Relaxed structures: AgCd2GaS4

In AgCd2GaS4, one Ag atom in 4 was replaced by Pt or Au. All runs used one cell of 32 atoms, in which the atoms and the lattice relaxed.

Pt substituting for Ag in AgCd2GaS4 (Pmn21), 1 in 4, spin-polarized, relaxed in HSE06:
32
Lattice="0 6.9334 -6.7288 0 -6.7722 -6.5605 -8.2136 0.0806 -6.6447" pbc="T T T"
S -5.985 -2.108 -14.022
S -4.158 1.125 -14.025
Cd -6.185 2.502 -13.328
Cd -6.16 -4.535 -13.202
Ga -4.123 -1.03 -13.245
S -4.136 -1.151 -10.959
S -4.078 5.702 -11.044
S -6.302 2.303 -10.788
S -6.316 -4.52 -10.657
S 0 -0.927 -10.743
S -1.898 2.333 -10.741
Ga 0 1.282 -10.029
Cd -6.142 4.708 -9.993
Ag -4.113 -5.647 -9.863
Cd -2.072 -2.145 -9.909
Ag -4.1 1.206 -9.947
Cd -2.006 4.763 -9.919
Cd -6.208 -2.09 -9.835
S 0 1.323 -7.736
S -2.228 -2.189 -7.377
S -4.056 1.044 -7.38
S -2.092 4.901 -7.358
S -6.121 -1.952 -7.274
Ag 0 -1.031 -6.702
Cd -2.028 2.422 -6.683
Cd -2.053 -4.616 -6.557
Ga -4.091 -1.11 -6.6
Pt 0 6.126 -6.53
S 0 -0.953 -4.134
S -1.912 2.222 -4.143
Ga 0 1.206 -3.428
S 0 1.147 -1.131

Pt substituting for Ag in AgCd2GaS4 (Pmn21), 1 in 4, spin-polarized, relaxed in PBEsol:
32
Lattice="0 6.8508 -6.671 0 -6.6945 -6.5072 -8.0804 0.0781 -6.5891" pbc="T T T"
S -4.098 1.119 -13.953
S -5.93 -2.106 -13.892
Cd -6.083 2.497 -13.23
Cd -6.061 -4.516 -13.063
Ga -4.062 -1.023 -13.14
S -4.065 -1.113 -10.855
S -4.015 5.659 -10.937
S 0 -0.943 -10.673
S -6.154 2.262 -10.716
S -1.908 2.301 -10.629
S -6.173 -4.472 -10.547
Ag -4.04 1.182 -9.859
Ga 0 1.256 -9.939
Cd -6.036 4.632 -9.89
Ag -4.04 -5.59 -9.777
Cd -2.045 -2.14 -9.808
Cd -1.976 4.71 -9.817
Cd -6.104 -2.063 -9.735
S 0 1.27 -7.648
S -3.983 1.041 -7.363
S -2.15 -2.184 -7.303
S -1.998 4.882 -7.282
S -6.082 -1.89 -7.2
Ag 0 -1.028 -6.657
Ga -4.018 -1.101 -6.551
Cd -1.997 2.419 -6.641
Cd -2.019 -4.594 -6.474
Pt 0 6.121 -6.451
S 0 -0.968 -4.148
S -1.926 2.184 -4.127
Ga 0 1.184 -3.441
S 0 1.138 -1.146

Pt substituting for Ag in AgCd2GaS4 (Pmn21), 1 in 4, spin-polarized, relaxed in r2SCAN:
32
Lattice="0 6.9005 -6.7307 0 -6.7376 -6.5599 -8.1825 0.0814 -6.6453" pbc="T T T"
S -5.961 -2.122 -14.019
S -4.15 1.115 -14.041
Cd -6.164 2.506 -13.344
Cd -6.138 -4.55 -13.173
Ga -4.11 -1.03 -13.247
S -4.062 5.682 -11.05
S -4.12 -1.137 -10.965
S -6.267 2.285 -10.809
S 0 -0.923 -10.746
S -1.901 2.324 -10.721
S -6.282 -4.495 -10.636
Ga 0 1.278 -10.018
Cd -6.113 4.679 -9.986
Ag -4.088 -5.61 -9.857
Cd -2.07 -2.14 -9.901
Ag -4.094 1.209 -9.943
Cd -2 4.756 -9.903
Cd -6.183 -2.063 -9.818
S 0 1.292 -7.732
S -2.221 -2.204 -7.374
S -4.032 1.034 -7.396
S -6.124 -1.913 -7.262
S -2.059 4.906 -7.348
Ag 0 -1.066 -6.728
Cd -2.019 2.424 -6.699
Ga -4.072 -1.111 -6.602
Cd -2.044 -4.631 -6.528
Pt 0 6.217 -6.487
S 0 -0.962 -4.167
S -1.915 2.203 -4.163
Ga 0 1.192 -3.47
S 0 1.168 -1.175

Au substituting for Ag in AgCd2GaS4 (Pmn21), 1 in 4, relaxed in HSE06:
32
Lattice="0 6.916 -6.6428 0 -6.9392 -6.6669 -8.2406 -0.0116 -6.6549" pbc="T T T"
S -6.042 -2.308 -14.076
S -4.152 0.899 -14.053
Ga -4.14 -1.278 -13.322
Cd -6.173 2.268 -13.324
Cd -6.13 -4.733 -13.248
Au -0.014 -0.395 -12.9
S -4.151 -1.31 -11.025
S -4.117 5.618 -11.013
S -6.34 2.179 -10.77
S -6.344 -4.705 -10.708
S -1.923 2.222 -10.696
S -0.014 -1.009 -10.641
Ag -4.134 -5.888 -9.981
Cd -2.114 -2.347 -9.968
Ag -4.134 1.04 -9.969
Cd -6.154 4.581 -9.956
Cd -6.208 -2.273 -9.897
Ga -0.014 1.208 -9.946
Cd -2.059 4.655 -9.885
S -0.014 -5.545 -7.787
S -0.014 1.229 -7.666
S -2.226 -2.296 -7.421
S -6.07 -2.212 -7.371
S -4.115 0.91 -7.398
S -2.198 4.716 -7.359
Ga -4.128 -1.267 -6.667
Ag -0.014 -1.153 -6.674
Cd -2.095 2.28 -6.669
Cd -2.138 -4.722 -6.593
S -0.014 -1.006 -4.095
S -1.928 2.191 -4.115
Ga -0.014 1.158 -3.419

Au substituting for Ag in AgCd2GaS4 (Pmn21), 1 in 4, relaxed in PBEsol:
32
Lattice="0 6.8445 -6.5896 0 -6.8573 -6.603 -8.0804 -0.0064 -6.5963" pbc="T T T"
S -4.079 0.912 -13.971
S -5.948 -2.289 -13.935
Ga -4.054 -1.244 -13.198
Cd -6.058 2.278 -13.214
Cd -6.016 -4.697 -13.101
S -4.067 -1.247 -10.906
S -4.04 5.604 -10.899
S -6.173 2.163 -10.687
S -6.181 -4.645 -10.592
S -0.013 -1.007 -10.579
S -1.926 2.206 -10.585
Ag -4.047 -5.811 -9.882
Cd -2.073 -2.319 -9.857
Ag -4.06 1.04 -9.876
Ga -0.013 1.188 -9.857
Cd -6.034 4.532 -9.85
Cd -6.091 -2.233 -9.794
Cd -2.016 4.618 -9.788
S -0.013 -5.482 -7.727
S -0.013 1.174 -7.579
S -4.028 0.919 -7.375
S -2.159 -2.282 -7.338
S -6.03 -2.14 -7.286
S -2.077 4.711 -7.279
Ga -4.053 -1.237 -6.602
Ag -0.013 -1.153 -6.632
Cd -2.049 2.284 -6.618
Cd -2.091 -4.69 -6.505
Au -0.013 6.412 -6.243
S -0.013 -1.007 -4.118
S -1.934 2.17 -4.09
Ga -0.013 1.143 -3.413

Au substituting for Ag in AgCd2GaS4 (Pmn21), 1 in 4, relaxed in r2SCAN:
32
Lattice="0 6.8805 -6.631 0 -6.9232 -6.6754 -8.2011 -0.0213 -6.6532" pbc="T T T"
S -6.01 -2.338 -14.072
S -4.133 0.868 -14.066
Ga -4.117 -1.298 -13.322
Cd -6.142 2.242 -13.329
Cd -6.1 -4.764 -13.222
Au -0.014 -0.334 -12.884
S -4.13 -1.309 -11.029
S -4.099 5.593 -11.007
S -6.301 2.151 -10.778
S -6.305 -4.699 -10.688
S -1.923 2.203 -10.666
S -0.014 -1.017 -10.649
Ag -4.105 -5.875 -9.988
Cd -2.107 -2.36 -9.963
Ag -4.123 1.027 -9.966
Cd -6.176 -2.266 -9.883
Ga -0.014 1.189 -9.926
Cd -6.121 4.542 -9.941
Cd -2.052 4.636 -9.861
S -0.014 -5.501 -7.829
S -0.014 1.183 -7.653
S -2.218 -2.316 -7.419
S -6.067 -2.197 -7.361
S -4.095 0.89 -7.413
S -2.161 4.705 -7.339
Ga -4.111 -1.277 -6.668
Ag -0.014 -1.202 -6.688
Cd -2.087 2.263 -6.676
Cd -2.128 -4.743 -6.569
S -0.014 -1.013 -4.122
S -1.928 2.172 -4.125
Ga -0.014 1.141 -3.442
